Relaxed structures from a DFT study of interstitial Pd in AlN (P63mc)

They can include metastable forms and reference structures, such as a clean host or a free molecule. Learned potentials proposed many of the starting structures, and made any amorphous part.

A periodic cell (Al32N32Pd, charge -4), relaxed in HSE06:
65
Lattice="7.7677 2.6908 -4.9791 -1.5535 8.0724 -4.9791 7.7677 2.6908 4.9791" pbc="T T T"
N 7.988 9.813 -7.982
Pd 4.686 9.901 -7.96
Al 6.503 8.825 -7.316
Al 2.86 8.883 -7.231
N 10.848 11.55 -5.819
N 4.722 6.243 -5.536
N 7.873 6.228 -5.519
N 9.442 8.948 -5.522
N 3.017 8.86 -5.363
N 6.421 8.878 -5.412
Al 4.703 9.88 -5.325
Al 12.346 12.623 -5.265
Al 9.408 7.155 -4.983
Al 4.744 4.326 -4.876
Al 7.753 4.426 -4.922
Al -0.044 7.133 -4.897
Al 3.152 7.078 -4.927
Al 6.289 7.098 -4.934
Al 7.896 9.883 -4.936
Al 10.943 9.954 -4.92
N 4.685 9.881 -3.205
N 10.838 4.531 -3.088
N 3.179 7.171 -3.083
N 6.287 7.178 -3.067
N 9.34 7.191 -3.095
N 12.391 7.226 -3.08
N 7.827 9.845 -3.069
N 1.709 4.425 -3.044
N 7.803 4.523 -3.005
N 14.165 9.737 -2.998
N 10.882 9.851 -3.004
N 4.732 4.799 -2.892
Al 3.105 8.984 -2.672
Al 3.446 3.422 -2.608
Al 6.246 8.98 -2.63
Al 10.878 6.303 -2.478
Al 0.176 3.5 -2.434
Al 9.359 3.554 -2.439
Al 1.739 6.215 -2.437
Al 7.819 6.326 -2.437
Al 4.718 6.474 -2.357
Al 9.33 8.942 -2.438
Al 12.501 8.994 -2.436
Al 6.184 3.906 -2.223
N 14.092 6.391 -0.835
N 6.303 8.951 -0.781
N 10.816 6.34 -0.654
N 3.194 3.569 -0.593
N 9.404 3.596 -0.559
N 9.323 8.959 -0.55
N 1.528 0.844 -0.468
N 7.802 6.329 -0.548
N 4.716 6.374 -0.469
N 6.287 3.78 -0.359
Al 3.073 1.796 0.029
Al 4.661 4.564 0.04
Al 9.361 7.182 0.045
Al 7.903 4.546 0.061
Al 11.075 4.536 0.1
Al 6.248 7.286 0.088
N 12.494 5.37 0.906
N 7.839 4.466 1.904
N 10.668 4.308 2.086
Al 6.228 3.626 2.307
Al 9.212 3.481 2.624

A periodic cell (Al32N32Pd, charge -3, net moment 1 μB), relaxed in HSE06:
65
Lattice="7.7677 2.6908 -4.9791 -1.5535 8.0724 -4.9791 7.7677 2.6908 4.9791" pbc="T T T"
N 7.882 9.907 -7.996
N 4.8 9.966 -7.924
Al 6.336 9.035 -7.456
N 4.787 6.22 -5.686
N 3.121 9.089 -5.707
N 7.871 6.202 -5.604
Al 3.082 7.16 -5.553
N 6.241 9.004 -5.608
N 9.233 8.926 -5.368
Al 6.324 7.181 -5.185
Al 4.683 9.917 -5.133
Al 7.803 4.453 -4.946
Al 9.331 7.14 -4.926
Al 0.068 7.19 -4.895
Al 7.711 9.873 -4.907
Al 12.473 12.548 -4.826
N 10.835 11.676 -4.671
Al 10.652 9.785 -4.501
N 3.042 7.106 -3.738
N 6.397 7.175 -3.34
N 4.707 9.928 -3.277
N 4.705 4.492 -3.186
N 10.907 4.485 -3.155
N 7.835 4.49 -3.051
Al 4.664 6.398 -3.101
N 1.614 4.595 -3.021
N 9.351 7.11 -3.041
N 7.67 9.878 -3.029
N 14.127 9.938 -2.961
N 12.453 7.008 -2.908
Al 3.178 8.806 -2.921
Al 12.509 8.909 -2.669
Al 10.864 11.785 -2.67
N 10.751 9.828 -2.638
Al 0.11 3.615 -2.48
Al 3.14 3.703 -2.452
Al 6.247 3.677 -2.478
Al 7.767 6.272 -2.482
Al 9.421 3.591 -2.445
Al 10.882 6.201 -2.438
Al 1.797 6.482 -2.415
Al 6.055 8.86 -2.45
Al 9.136 8.878 -2.447
Pd 4.199 7.599 -1.231
N 1.578 0.89 -0.552
N 3.144 3.648 -0.563
N 6.204 3.687 -0.604
N 10.847 6.247 -0.553
N 14.04 6.208 -0.575
N 7.754 6.289 -0.556
N 9.189 8.877 -0.646
N 9.316 3.608 -0.537
N 6.282 9.041 -0.463
Al 3.13 1.826 -0.08
Al 12.462 7.128 -0.121
Al 7.755 4.511 0.029
Al 6.217 7.199 0.108
Al 9.322 7.204 0.066
Al 4.665 4.435 0.171
Al 10.821 4.508 0.157
N 4.588 6.217 0.369
N 7.755 4.508 1.917
N 10.728 4.611 2.044
Al 6.261 3.507 2.508
Al 9.276 3.585 2.551

A periodic cell (Al32N32Pd, charge +4), relaxed in DD-RSH-CAM:
65
Lattice="7.7677 2.6908 -4.9791 -1.5535 8.0724 -4.9791 7.7677 2.6908 4.9791" pbc="T T T"
N 4.753 9.924 -7.997
N 7.746 9.894 -8.006
Al 6.22 8.748 -7.597
Al 3.135 8.953 -7.45
N 4.692 6.316 -5.562
N 3.189 8.971 -5.579
N 6.291 9.079 -5.601
N 7.796 6.311 -5.509
N 9.357 8.977 -5.503
N 10.892 11.674 -5.519
Al 7.703 4.521 -5.077
Al 12.444 12.571 -4.981
Al 3.134 7.189 -4.942
Al 6.239 7.154 -4.939
Al 9.373 7.185 -4.937
Al 4.662 9.84 -4.882
Al 10.915 9.874 -4.947
Al 7.889 9.808 -4.76
Al 9.491 3.677 -3.374
N 11.013 4.551 -3.158
N 4.564 4.568 -3.125
N 6.246 7.181 -3.06
N 9.358 7.166 -3.051
N 12.469 7.161 -3.083
N 14.004 9.745 -3.101
N 10.92 9.872 -3.055
N 1.524 4.526 -3.042
N 7.783 4.45 -3.033
N 3.097 7.221 -3.05
N 4.71 9.864 -3.029
N 7.814 9.848 -2.903
Al 6.018 3.705 -2.616
Al 3.069 3.63 -2.504
Al 4.644 6.336 -2.485
Al 10.907 6.286 -2.476
Al 12.439 8.936 -2.474
Al 0.035 3.598 -2.421
Al 1.6 6.299 -2.407
Al 7.818 6.309 -2.426
Al 9.399 8.944 -2.428
Al 3.142 8.984 -2.444
Al 6.232 8.95 -2.423
Pd 7.958 2.797 -1.726
N 3.166 3.638 -0.623
N 6.348 3.575 -0.619
N 4.686 6.284 -0.6
N 10.871 6.271 -0.585
N 7.798 6.277 -0.546
N 13.956 6.285 -0.54
N 6.21 8.946 -0.526
N 9.367 8.965 -0.535
N 1.61 0.922 -0.373
N 9.246 3.532 -0.325
Al 3.294 1.896 -0.088
Al 7.785 9.78 -0.099
Al 4.665 4.542 0.015
Al 10.901 4.499 0.003
Al 6.228 7.134 -0.014
Al 9.343 7.182 0.041
Al 12.387 7.212 -0.03
Al 7.785 4.593 0.215
N 10.893 4.493 1.936
N 7.798 4.484 2.074
Al 6.214 3.576 2.542
Al 9.369 3.586 2.556

A periodic cell (Al32N32Pd, charge +3, net moment 1 μB), relaxed in DD-RSH-CAM:
65
Lattice="7.7677 2.6908 -4.9791 -1.5535 8.0724 -4.9791 7.7677 2.6908 4.9791" pbc="T T T"
N 4.643 9.854 -8.081
N 7.747 9.893 -8.036
Al 6.161 8.819 -7.596
N 4.698 6.316 -5.562
N 3.196 8.962 -5.58
N 6.295 9.073 -5.59
N 10.875 11.661 -5.555
N 7.795 6.319 -5.512
N 9.347 8.976 -5.51
Al 7.697 4.524 -5.087
Al 6.243 7.187 -4.95
Al 10.906 9.871 -4.957
Al 12.416 12.545 -4.994
Al 3.139 7.184 -4.944
Al 9.371 7.187 -4.934
Al 4.678 9.848 -4.903
Al 7.89 9.826 -4.75
Al 9.478 3.675 -3.407
N 11.005 4.548 -3.178
N 4.598 4.548 -3.111
N 7.775 4.453 -3.07
N 3.102 7.203 -3.054
N 6.242 7.177 -3.064
N 12.464 7.167 -3.081
N 10.898 9.849 -3.061
N 13.996 9.788 -3.091
N 1.533 4.522 -3.042
N 9.35 7.154 -3.045
N 4.702 9.864 -3.039
N 7.807 9.833 -2.885
Al 6.047 3.614 -2.626
Al 3.085 3.641 -2.486
Al 4.656 6.318 -2.484
Al 10.907 6.279 -2.477
Al 12.439 8.944 -2.477
Al 3.13 8.976 -2.464
Al 10.894 11.625 -2.481
Al 0.022 3.622 -2.418
Al 1.58 6.303 -2.421
Al 7.803 6.287 -2.436
Al 6.221 8.944 -2.429
Al 9.39 8.929 -2.423
Pd 8.051 2.857 -1.693
N 6.346 3.581 -0.612
N 3.169 3.651 -0.61
N 4.687 6.286 -0.595
N 10.888 6.279 -0.58
N 7.797 6.277 -0.545
N 13.953 6.273 -0.549
N 6.205 8.945 -0.541
N 9.37 8.957 -0.535
N 1.607 0.922 -0.393
Al 3.293 1.893 -0.116
N 9.346 3.593 -0.107
Al 7.781 9.779 -0.109
Al 4.691 4.535 0.011
Al 6.226 7.144 -0.006
Al 9.349 7.173 0.041
Al 12.404 7.215 -0.019
Al 10.94 4.52 0.062
Al 7.8 4.589 0.227
N 10.907 4.512 1.994
N 7.773 4.504 2.092
Al 6.205 3.574 2.541
Al 9.36 3.593 2.514

A periodic cell (Al32N32Pd, charge +2, net moment 2 μB), relaxed in DD-RSH-CAM:
65
Lattice="7.7677 2.6908 -4.9791 -1.5535 8.0724 -4.9791 7.7677 2.6908 4.9791" pbc="T T T"
N 4.661 9.908 -8.06
N 7.77 9.892 -8.059
Al 3.108 8.958 -7.452
Al 6.202 8.957 -7.431
N 7.763 6.367 -5.7
N 4.687 6.264 -5.568
N 9.319 8.948 -5.575
N 3.101 8.952 -5.565
N 6.204 8.966 -5.556
N 10.821 11.606 -5.602
Al 12.323 12.458 -5.083
Al 4.671 4.484 -4.966
Al 3.142 7.157 -4.989
Al 6.221 7.161 -4.98
Al 9.309 7.155 -4.991
Al 7.774 9.808 -4.955
Al 10.859 9.834 -4.984
Al 4.644 9.818 -4.949
Pd 7.774 3.086 -4.162
N 1.593 4.523 -3.118
N 4.666 4.476 -3.06
N 10.866 4.469 -3.066
N 9.307 7.142 -3.092
N 3.116 7.16 -3.099
N 6.227 7.152 -3.08
N 12.377 7.189 -3.071
N 4.652 9.808 -3.069
N 7.782 9.803 -3.074
N 10.88 9.873 -3.09
N 13.933 9.907 -3.11
N 7.766 4.46 -2.585
Al 3.106 3.595 -2.48
Al 1.59 6.284 -2.486
Al 4.664 6.271 -2.495
Al 10.856 6.264 -2.482
Al 3.089 8.929 -2.517
Al 6.219 8.938 -2.508
Al 9.358 8.928 -2.525
Al 12.418 8.971 -2.481
Al 7.767 6.296 -2.437
Al 6.118 3.614 -2.286
Al 9.41 3.606 -2.286
Al 0 1.904 -0.967
N 1.586 0.87 -0.681
N 13.955 6.254 -0.679
N 3.087 3.572 -0.59
N 4.651 6.27 -0.598
N 10.902 6.251 -0.588
N 9.398 8.922 -0.637
N 6.216 8.972 -0.603
N 7.772 6.306 -0.504
N 6.159 3.564 -0.419
N 9.354 3.558 -0.42
Al 7.886 9.758 -0.108
Al 3.103 1.792 0.008
Al 4.596 4.499 0.033
Al 7.758 4.485 -0.043
Al 10.905 4.489 0.039
Al 6.182 7.174 -0.008
Al 9.374 7.16 -0.014
N 10.914 4.497 1.91
N 7.764 4.505 2.049
Al 6.114 3.524 2.347
Al 9.413 3.517 2.347
Al 7.766 6.444 2.338

A periodic cell (Al32N32Pd, charge +1, net moment 1 μB), relaxed in DD-RSH-CAM:
65
Lattice="7.7677 2.6908 -4.9791 -1.5535 8.0724 -4.9791 7.7677 2.6908 4.9791" pbc="T T T"
N 4.659 9.911 -8.054
N 7.796 9.858 -8.039
Al 3.116 8.953 -7.457
Al 6.21 8.981 -7.454
N 7.759 6.387 -5.744
N 4.672 6.259 -5.564
N 3.095 8.942 -5.567
N 9.338 8.937 -5.564
N 6.207 8.962 -5.567
N 10.873 11.62 -5.581
Al 12.406 12.495 -5.058
Al 9.3 7.144 -4.994
Al 3.118 7.156 -4.981
Al 6.224 7.154 -4.999
Al 4.642 9.795 -4.952
Al 7.785 9.789 -4.955
Al 10.87 9.84 -4.978
Pd 7.706 3.412 -4.147
N 1.613 4.516 -3.113
N 4.672 4.462 -3.065
N 10.875 4.455 -3.063
N 6.238 7.128 -3.092
N 9.299 7.134 -3.083
N 3.124 7.156 -3.088
N 12.364 7.186 -3.073
N 4.661 9.785 -3.086
N 7.775 9.789 -3.082
N 10.871 9.862 -3.083
N 13.913 9.913 -3.11
Al 3.107 3.582 -2.48
Al 1.593 6.27 -2.478
Al 4.671 6.259 -2.501
Al 10.851 6.252 -2.48
Al 3.11 8.927 -2.496
Al 6.221 8.918 -2.504
Al 9.341 8.931 -2.501
Al 12.413 8.968 -2.478
Al 7.77 6.302 -2.382
Al 6.104 3.585 -2.258
Al 9.432 3.552 -2.287
N 7.783 4.471 -2.314
Al -0.013 1.922 -1.04
N 1.571 0.875 -0.702
N 13.943 6.237 -0.749
N 3.08 3.559 -0.587
N 4.651 6.253 -0.603
N 10.894 6.254 -0.587
N 6.215 8.934 -0.621
N 9.351 8.956 -0.612
N 6.126 3.537 -0.391
N 9.411 3.524 -0.407
N 7.775 6.354 -0.448
Al 7.777 4.477 -0.269
Al 7.796 9.809 -0.05
Al 3.088 1.772 0
Al 4.582 4.49 0.04
Al 10.934 4.485 0.04
Al 6.17 7.179 -0.003
Al 9.375 7.19 -0.001
Al 12.453 7.159 -0.007
N 10.922 4.491 1.91
N 7.766 4.504 2.031
Al 6.126 3.516 2.291
Al 9.402 3.514 2.317
Al 7.763 6.435 2.27

A periodic cell (Al32N32Pd), relaxed in DD-RSH-CAM:
65
Lattice="7.7677 2.6908 -4.9791 -1.5535 8.0724 -4.9791 7.7677 2.6908 4.9791" pbc="T T T"
N 7.807 9.82 -8.021
N 4.634 9.852 -8.025
Al 6.203 8.976 -7.457
N 7.758 6.387 -5.776
N 4.667 6.257 -5.563
N 3.092 8.928 -5.561
N 9.352 8.929 -5.561
N 6.208 8.953 -5.568
N 10.902 11.632 -5.569
Al 6.23 7.147 -5.003
Al 9.291 7.133 -4.998
Al 3.113 7.152 -4.973
Al 4.64 9.788 -4.965
Al 7.788 9.78 -4.97
Al 10.877 9.847 -4.975
Al 12.436 12.562 -5
Pd 7.799 3.633 -4.075
N 10.883 4.447 -3.062
N 1.627 4.503 -3.108
N 4.67 4.455 -3.07
N 3.127 7.149 -3.079
N 6.237 7.137 -3.088
N 9.289 7.131 -3.082
N 12.352 7.183 -3.093
N 4.658 9.787 -3.098
N 7.771 9.777 -3.1
N 10.859 9.846 -3.08
N 13.902 9.902 -3.108
Al 3.115 3.565 -2.483
Al 4.677 6.25 -2.501
Al 10.844 6.245 -2.486
Al 1.595 6.256 -2.47
Al 3.119 8.927 -2.483
Al 6.213 8.934 -2.499
Al 9.329 8.929 -2.497
Al 12.406 8.958 -2.48
Al 10.876 11.627 -2.471
Al 7.761 6.316 -2.356
Al 9.406 3.547 -2.311
Al 6.137 3.557 -2.313
N 7.766 4.514 -2.232
Al -0.006 1.893 -1.04
N 1.616 0.851 -0.772
N 13.912 6.249 -0.773
N 3.072 3.548 -0.589
N 4.656 6.254 -0.605
N 10.879 6.257 -0.595
N 6.211 8.962 -0.612
N 9.342 8.959 -0.605
N 6.114 3.52 -0.407
N 9.416 3.513 -0.408
N 7.765 6.377 -0.412
Al 7.765 4.476 -0.263
Al 3.08 1.754 -0.009
Al 4.584 4.479 0.019
Al 10.941 4.479 0.022
Al 6.159 7.203 0.004
Al 9.371 7.198 0.008
Al 12.454 7.151 -0.015
Al 7.78 9.846 -0.025
N 10.928 4.485 1.888
N 7.761 4.494 1.999
Al 7.762 6.423 2.248
Al 6.113 3.517 2.298
Al 9.407 3.507 2.299

A periodic cell (Al32N32Pd, charge -1, net moment 1 μB), relaxed in DD-RSH-CAM:
65
Lattice="7.7677 2.6908 -4.9791 -1.5535 8.0724 -4.9791 7.7677 2.6908 4.9791" pbc="T T T"
Pd 7.002 10.321 -8.908
N 4.617 9.861 -7.953
Al 3.079 8.982 -7.416
Al 6.163 8.921 -7.241
N 7.841 9.831 -7.084
N 4.628 6.279 -5.54
N 7.759 6.266 -5.54
N 3.056 8.956 -5.524
N 10.883 11.678 -5.538
N 6.105 8.918 -5.337
N 9.447 8.899 -5.335
Al 7.784 9.86 -5.167
Al 7.775 4.413 -4.972
Al 3.057 7.165 -4.962
Al 12.502 12.588 -4.97
Al 4.633 4.502 -4.947
Al 6.191 7.103 -4.938
Al 9.332 7.102 -4.928
Al 4.571 9.891 -4.947
Al 10.946 9.897 -4.928
N 6.196 7.105 -3.092
N 9.312 7.11 -3.061
N 12.387 7.201 -3.06
N 4.566 9.917 -3.087
N 10.928 9.91 -3.061
N 1.559 4.506 -3.036
N 4.649 4.493 -3.048
N 7.755 4.525 -2.977
N 10.849 4.491 -3.023
N 3.094 7.163 -3.036
N 7.763 9.87 -2.957
N 13.965 9.888 -3.024
Al 6.092 8.917 -2.704
Al 9.42 8.914 -2.662
Al 6.203 3.596 -2.452
Al -0.012 3.615 -2.45
Al 3.114 3.594 -2.446
Al 4.661 6.272 -2.447
Al 7.745 6.298 -2.439
Al 10.869 6.281 -2.447
Al 3.08 8.969 -2.449
Al 12.425 8.976 -2.448
Al 9.342 3.665 -2.253
Al 1.617 6.245 -2.299
Al 7.773 9.855 -0.933
N 1.585 1.048 -0.834
N 6.094 8.863 -0.846
N 9.385 8.934 -0.752
N 3.125 3.569 -0.553
N 6.192 3.603 -0.56
N 4.687 6.274 -0.554
N 10.86 6.309 -0.559
N 13.917 6.318 -0.594
N 7.755 6.331 -0.546
N 9.313 3.712 -0.354
Al 3.059 1.767 0.019
Al 4.641 4.498 0.032
Al 10.928 4.544 0.045
Al 7.703 4.553 0.036
Al 6.215 7.233 0.018
Al 9.306 7.226 0.018
N 7.68 4.543 1.896
N 10.925 4.538 1.892
Al 9.307 3.719 2.284
Al 6.166 3.617 2.509

A periodic cell (Al32N32Pd, charge -2), relaxed in DD-RSH-CAM:
65
Lattice="7.7677 2.6908 -4.9791 -1.5535 8.0724 -4.9791 7.7677 2.6908 4.9791" pbc="T T T"
N 7.815 9.85 -8.088
N 4.626 9.707 -8.048
Al 6.262 8.977 -7.462
Al 3.066 8.988 -7.421
N 7.718 6.382 -5.671
N 4.617 6.355 -5.6
N 9.304 8.991 -5.566
N 3.058 8.981 -5.521
N 6.177 8.989 -5.533
N 10.881 11.694 -5.521
Al 7.844 4.567 -5.141
Al 0.006 7.203 -4.971
Al 6.185 7.194 -4.967
Al 7.753 9.892 -4.967
Al 3.075 7.2 -4.935
Al 9.26 7.189 -4.943
Al 10.835 9.908 -4.949
Al 12.422 12.609 -4.944
Al 4.595 9.783 -4.809
N 8.335 4.913 -3.421
Pd 6.257 4.795 -3.28
N 4.25 4.71 -3.188
N 1.481 4.504 -3.087
N 6.194 7.319 -3.063
N 9.35 7.346 -3.06
N 7.755 9.907 -3.072
N 10.831 9.921 -3.066
N 13.947 9.882 -3.107
N 10.899 4.501 -3.026
N 12.367 7.238 -3.044
N 3.067 7.274 -3.044
N 4.641 9.87 -2.973
Al 3.026 3.627 -2.454
Al 1.559 6.295 -2.488
Al 10.816 6.293 -2.503
Al 4.589 6.376 -2.455
Al 7.837 6.42 -2.487
Al 12.386 9.031 -2.498
Al 9.314 9.058 -2.458
Al 9.153 3.592 -2.415
Al 3.068 9.021 -2.416
Al 6.214 9.047 -2.435
Al 6.67 3.078 -2.008
N 1.579 0.878 -0.678
N 13.96 6.302 -0.651
N 3.04 3.604 -0.552
N 4.621 6.308 -0.558
N 7.753 6.295 -0.588
N 10.826 6.293 -0.621
N 6.215 9.003 -0.555
N 9.316 8.988 -0.572
N 9.403 3.617 -0.463
N 6.1 3.504 -0.293
Al 12.339 7.235 -0.059
Al 4.585 4.504 0.04
Al 7.761 4.458 -0.03
Al 10.905 4.536 0.039
Al 6.191 7.198 -0.006
Al 9.307 7.194 0.016
Al 3.038 1.811 0.079
N 7.752 4.518 1.898
N 10.88 4.543 1.931
Al 6.172 3.625 2.439
Al 9.324 3.626 2.433
Al 7.717 6.318 2.438

A periodic cell (Al32N32Pd, charge -3, net moment 1 μB), relaxed in DD-RSH-CAM:
65
Lattice="7.7677 2.6908 -4.9791 -1.5535 8.0724 -4.9791 7.7677 2.6908 4.9791" pbc="T T T"
N 7.873 9.907 -8.004
N 4.801 9.969 -7.918
Al 6.333 9.035 -7.45
N 4.787 6.219 -5.684
N 3.121 9.089 -5.705
N 7.873 6.208 -5.603
N 6.246 9.005 -5.605
Al 3.081 7.16 -5.549
N 9.247 8.932 -5.367
Al 6.324 7.181 -5.182
Al 4.684 9.916 -5.128
Al 7.804 4.457 -4.948
Al 9.334 7.146 -4.925
Al 0.057 7.187 -4.904
Al 7.72 9.873 -4.908
Al 12.472 12.554 -4.815
N 10.841 11.68 -4.66
Al 10.669 9.794 -4.502
N 3.045 7.103 -3.737
N 6.391 7.173 -3.339
N 4.702 9.921 -3.272
N 4.704 4.488 -3.188
N 10.902 4.486 -3.162
N 7.834 4.491 -3.052
Al 4.661 6.394 -3.101
N 1.612 4.59 -3.027
N 9.348 7.111 -3.04
N 7.676 9.878 -3.03
N 14.128 9.939 -2.958
N 12.451 7.006 -2.91
Al 3.169 8.801 -2.922
Al 12.51 8.906 -2.667
Al 10.864 11.785 -2.667
N 10.753 9.829 -2.639
Al 0.109 3.614 -2.477
Al 3.137 3.701 -2.454
Al 6.247 3.678 -2.474
Al 7.766 6.272 -2.485
Al 6.06 8.862 -2.458
Al 9.421 3.59 -2.447
Al 10.882 6.199 -2.441
Al 1.784 6.479 -2.43
Al 9.142 8.88 -2.446
Pd 4.205 7.598 -1.238
N 1.575 0.889 -0.557
N 3.144 3.65 -0.564
N 6.205 3.685 -0.599
N 10.85 6.245 -0.555
N 14.041 6.21 -0.575
N 7.752 6.289 -0.556
N 9.186 8.879 -0.647
N 9.318 3.609 -0.537
N 6.268 9.033 -0.466
Al 3.128 1.827 -0.084
Al 12.463 7.127 -0.12
Al 7.756 4.511 0.03
Al 6.216 7.195 0.116
Al 9.322 7.202 0.06
Al 4.664 4.44 0.172
Al 10.827 4.507 0.159
N 4.595 6.22 0.378
N 7.752 4.507 1.918
N 10.728 4.611 2.043
Al 6.256 3.505 2.507
Al 9.276 3.587 2.548

A periodic cell (Al32N32Pd, charge -4), relaxed in DD-RSH-CAM:
65
Lattice="7.7677 2.6908 -4.9791 -1.5535 8.0724 -4.9791 7.7677 2.6908 4.9791" pbc="T T T"
N 7.983 9.814 -7.983
Pd 4.675 9.905 -7.961
Al 6.493 8.83 -7.323
Al 2.863 8.884 -7.231
N 10.85 11.548 -5.812
N 4.722 6.247 -5.535
N 7.872 6.231 -5.522
N 9.439 8.947 -5.524
N 3.016 8.858 -5.366
N 6.418 8.879 -5.419
Al 4.7 9.881 -5.313
Al 12.339 12.627 -5.257
Al 9.407 7.155 -4.983
Al 4.744 4.322 -4.877
Al 7.759 4.43 -4.926
Al -0.04 7.135 -4.901
Al 3.151 7.08 -4.924
Al 6.289 7.103 -4.934
Al 7.892 9.881 -4.936
Al 10.943 9.948 -4.925
N 4.685 9.881 -3.195
N 10.842 4.529 -3.087
N 3.179 7.17 -3.081
N 6.286 7.181 -3.067
N 9.34 7.191 -3.095
N 12.395 7.225 -3.079
N 7.825 9.845 -3.068
N 1.706 4.426 -3.049
N 7.803 4.523 -3.007
N 14.162 9.74 -2.999
N 10.882 9.853 -3.007
N 4.737 4.794 -2.89
Al 3.107 8.98 -2.662
Al 3.449 3.421 -2.609
Al 6.248 8.979 -2.619
Al 10.879 6.303 -2.481
Al 0.172 3.504 -2.437
Al 9.361 3.557 -2.437
Al 1.734 6.217 -2.44
Al 7.819 6.325 -2.438
Al 4.719 6.465 -2.362
Al 9.33 8.943 -2.44
Al 12.5 8.991 -2.434
Al 6.186 3.902 -2.225
N 14.095 6.39 -0.828
N 6.304 8.95 -0.774
N 10.815 6.34 -0.659
N 3.195 3.568 -0.587
N 9.401 3.594 -0.557
N 7.804 6.327 -0.55
N 9.326 8.959 -0.552
N 1.53 0.846 -0.472
N 4.716 6.372 -0.473
N 6.288 3.781 -0.364
Al 3.075 1.794 0.032
Al 4.665 4.563 0.042
Al 9.363 7.181 0.039
Al 7.901 4.545 0.063
Al 11.079 4.538 0.1
Al 6.249 7.281 0.084
N 12.486 5.375 0.9
N 7.839 4.467 1.906
N 10.674 4.307 2.088
Al 6.232 3.626 2.318
Al 9.219 3.486 2.619

A periodic cell (Al32N32Pd, charge -1, atomic moments summing to 0.7 μB), relaxed in r2SCAN:
65
Lattice="7.7677 2.6908 -4.9791 -1.5535 8.0724 -4.9791 7.7677 2.6908 4.9791" pbc="T T T"
N 4.623 9.828 -7.949
N 7.823 9.806 -7.947
Al 3.093 8.936 -7.408
Al 6.207 8.972 -7.418
N 7.756 6.367 -5.751
N 4.644 6.272 -5.526
N 3.093 8.934 -5.519
N 6.218 8.94 -5.531
N 9.366 8.921 -5.517
N 10.938 11.652 -5.529
Al 4.674 4.469 -4.97
Al 6.233 7.126 -4.975
Al 9.282 7.117 -4.96
Al -0.058 7.226 -4.966
Al 12.504 12.639 -4.96
Al 3.089 7.163 -4.932
Al 4.646 9.783 -4.948
Al 7.798 9.773 -4.946
Al 10.885 9.867 -4.94
Pd 7.8 3.622 -3.939
N 1.621 4.5 -3.063
N 6.238 7.127 -3.067
N 12.322 7.216 -3.093
N 4.669 9.782 -3.09
N 7.767 9.774 -3.084
N 13.895 9.895 -3.067
N 4.663 4.462 -3.035
N 10.902 4.459 -3.02
N 9.283 7.143 -3.044
N 3.128 7.157 -3.038
N 10.843 9.85 -3.045
Al 3.113 3.568 -2.451
Al 4.679 6.255 -2.472
Al 10.842 6.261 -2.453
Al 6.214 8.926 -2.483
Al 1.604 6.251 -2.425
Al 3.14 8.941 -2.438
Al 9.311 8.941 -2.445
Al 12.391 8.969 -2.442
Al 6.145 3.566 -2.277
Al 9.424 3.555 -2.257
Al 7.761 6.335 -2.3
N 7.785 4.55 -2.1
Al -0.017 1.821 -0.954
N 13.806 6.259 -0.856
N 1.703 0.864 -0.84
N 3.072 3.553 -0.56
N 4.655 6.262 -0.579
N 10.852 6.279 -0.563
N 6.207 8.932 -0.616
N 9.308 8.986 -0.554
N 6.109 3.524 -0.359
N 9.443 3.513 -0.351
N 7.76 6.399 -0.349
Al 7.774 4.489 -0.181
Al 3.079 1.759 0.023
Al 4.572 4.491 0.035
Al 10.972 4.499 0.042
Al 6.156 7.21 0.044
Al 9.353 7.225 0.054
N 10.95 4.512 1.894
N 7.759 4.488 2.004
Al 6.09 3.531 2.264
Al 9.423 3.523 2.275
Al 7.757 6.401 2.301

A periodic cell (Al32N32Pd, charge -1, atomic moments summing to 0.7 μB), relaxed in r2SCAN:
65
Lattice="7.7677 2.6908 -4.9791 -1.5535 8.0724 -4.9791 7.7677 2.6908 4.9791" pbc="T T T"
N 4.642 9.88 -8.003
N 7.771 9.885 -8.016
Al 3.102 8.974 -7.423
Al 6.201 8.991 -7.426
N 7.8 6.433 -5.833
N 4.592 6.316 -5.572
N 6.204 8.948 -5.537
N 9.337 8.946 -5.532
N 3.071 8.965 -5.537
N 10.902 11.657 -5.532
Al 4.733 4.518 -4.962
Al 6.224 7.088 -4.96
Al 9.268 7.143 -4.957
Al -0.016 7.224 -4.959
Al 12.429 12.618 -4.956
Al 3.079 7.189 -4.944
Al 4.636 9.785 -4.936
Al 7.775 9.784 -4.927
Al 10.85 9.88 -4.947
Pd 7.007 4.912 -3.935
N 1.606 4.536 -3.092
N 12.332 7.23 -3.083
N 4.641 9.795 -3.087
N 7.755 9.795 -3.059
N 10.827 9.891 -3.06
N 13.884 9.921 -3.087
N 4.609 4.479 -2.968
N 10.858 4.469 -3.037
N 3.09 7.184 -3.046
N 6.19 7.222 -2.967
N 9.298 7.18 -3.025
Al 12.374 9 -2.465
Al 3.073 3.596 -2.433
Al 1.558 6.28 -2.445
Al 4.642 6.287 -2.448
Al 10.847 6.276 -2.449
Al 3.106 8.962 -2.445
Al 6.189 8.992 -2.431
Al 9.312 8.967 -2.445
Al 6.151 3.526 -2.253
Al 9.387 3.547 -2.297
Al 7.785 6.355 -2.26
N 7.837 4.438 -2.107
Al 0.025 1.786 -0.959
N 1.629 0.854 -0.761
N 13.867 6.177 -0.845
N 4.633 6.292 -0.557
N 10.886 6.294 -0.56
N 9.304 9.001 -0.559
N 3.053 3.572 -0.542
N 6.199 9.023 -0.541
N 6.103 3.532 -0.347
N 9.448 3.513 -0.35
N 7.758 6.399 -0.349
Al 7.782 4.474 -0.18
Al 3.058 1.781 0.02
Al 4.568 4.508 0.035
Al 6.145 7.243 0.031
Al 9.376 7.234 0.039
Al 10.947 4.516 0.052
N 10.929 4.528 1.919
N 7.76 4.488 1.994
Al 6.092 3.537 2.269
Al 9.417 3.53 2.305
Al 7.75 6.409 2.261
